Relaxed structures: W

In pure W, a fraction x of the W atoms was replaced by Ta. Every composition used one cell of 8 atoms, and the atoms and the lattice relaxed.

W (Pm-3n), relaxed in MS-B86bl (VASP):
{"group": "Pm-3n", "cell": {"a": 5.042}, "sites": [["W", "2a", 0, 0, 0], ["W", "6c", 0, 0.5, 0.25]]}

Ta3W5 (R32), relaxed in PBEsol (VASP):
{"group": "R32", "cell": {"a": 7.221, "c": 8.848}, "sites": [["Ta", "9d", 0, 0.7521, 0], ["W", "6c", 0, 0, 0.255], ["W", "9e", 0, 0.2541, 0.5]]}

Ta3W5 (R32), relaxed in MS-B86bl (VASP):
{"group": "R32", "cell": {"a": 7.23, "c": 8.861}, "sites": [["Ta", "9d", 0, 0.752, 0], ["W", "6c", 0, 0, 0.2549], ["W", "9e", 0, 0.254, 0.5]]}

Ta5W3 (R32), relaxed in PBEsol (VASP):
{"group": "R32", "cell": {"a": 7.317, "c": 8.927}, "sites": [["Ta", "6c", 0, 0, 0.2575], ["Ta", "9d", 0, 0.754, 0], ["W", "9e", 0, 0.2559, 0.5]]}

Ta5W3 (R32), relaxed in MS-B86bl (VASP):
{"group": "R32", "cell": {"a": 7.334, "c": 8.93}, "sites": [["Ta", "6c", 0, 0, 0.2581], ["Ta", "9d", 0, 0.7544, 0], ["W", "9e", 0, 0.2562, 0.5]]}

Ta7W (P-4m2), relaxed in PBEsol (VASP):
{"group": "P-4m2", "cell": {"a": 5.248, "c": 5.179}, "sites": [["Ta", "1c", 0.5, 0.5, 0.5], ["Ta", "2g", 0, 0.5, 0.2437], ["Ta", "4j", 0, 0.2499, 0.7468], ["W", "1b", 0.5, 0.5, 0]]}

Ta7W (P-4m2), relaxed in MS-B86bl (VASP):
{"group": "P-4m2", "cell": {"a": 5.257, "c": 5.189}, "sites": [["Ta", "1c", 0.5, 0.5, 0.5], ["Ta", "2g", 0, 0.5, 0.2427], ["Ta", "4j", 0, 0.25, 0.7462], ["W", "1b", 0.5, 0.5, 0]]}

Ta (Pm-3n), relaxed in MS-B86bl (VASP):
{"group": "Pm-3n", "cell": {"a": 5.265}, "sites": [["Ta", "2a", 0, 0, 0], ["Ta", "6c", 0, 0.5, 0.25]]}
